Tetragonal Cd2YSi2 from first principles

Cd2YSi2 was modelled from Mg2YSi2 (I4/mmm) by replacing Mg by Cd.

How was it computed?
r2SCAN: meta-GGA DFT (our DFT code), gave the structure
PBEsol: plane-wave DFT (our DFT code), relaxed for itself

Computing times, on virtual CPUs of a shared AMD EPYC server
Method | k-points | One run
r2SCAN (our DFT code) | 9×9×9 | 42 s on 1 CPU
PBEsol (our DFT code) | 9×9×9 | 23 s on 1 CPU
TPSS (VASP) | 9×9×9 | not given
MS1 (VASP) | 9×9×9 | not given
HSE06 (our DFT code) | 7×7×7 | 27 s on 4 CPUs
One run is the wall time to compute the 5-atom cell from scratch, at fixed geometry with those k-points, plus any analysis of its bands, orbitals and charges, which differs between methods.

A machine-learned potential finds that this structure, once disturbed, distorts and gains at least 8 meV per atom. The plasma energy is the unscreened one, from the bands' slopes on the Fermi surface, which was sampled on a fine grid of its own, and not on the k-mesh. It is not the plasmon's energy, which is shifted by transitions between bands. Among metals that have been measured, Drude fits to optical data mostly come within 10% of such values for simple and noble metals. They are up to about 40% lower for transition metals and their compounds, and lower still for strongly correlated ones. The mean over directions is a root mean square. The product ρλ of resistivity and mean free path follows from the Fermi surface alone, which was sampled on a fine grid of its own, and not on the k-mesh. It assumes one mean free path λ for all electrons, and gives neither ρ nor λ by itself. The smaller it is, the less resistivity a thin film's or wire's surfaces add. As a guide to real films it is rough: among metals that have been measured, fits to resistivity against thickness match it for some, and are larger for most, at times tenfold. The mean over directions is a harmonic one, and can be far from the value in any one direction: here the values in the basal plane and along c differ by a factor of up to 1.5.

Where are the atoms?
The crystal is tetragonal (I4/mmm). Its primitive cell in JSON:
{"lattice_angstrom": [[0.0, -4.1617, 0.0], [-4.1617, 0.0, 0.0], [2.0808, -2.0808, -5.9566]], "species": ["Cd", "Cd", "Si", "Si", "Y"], "fractional": [[0.75, 0.75, 0.5], [0.25, 0.25, 0.5], [0.4028, 0.5972, 0.1944], [0.5972, 0.4028, 0.8056], [0.0, 0.0, 0.0]]}

What does the calculation predict?
Method | Formation energy (eV/atom) | Volume per atom (Å³) | Drude plasma energy (mean over directions), in eV | Resistivity times mean free path, ρλ (mean over directions), in 10⁻¹⁶ Ω m²
r2SCAN | −0.201 | 20.63 | 5.62 | 14.6
PBEsol | −0.236 | 20.02 | 5.51 | 14.5

It has no band gap in r2SCAN. It has none in HSE06 either.

What is known of its stability?
At 0 K, the machine-learned potential PET-MAD-S 1.6 finds almost no stiffness against one strain.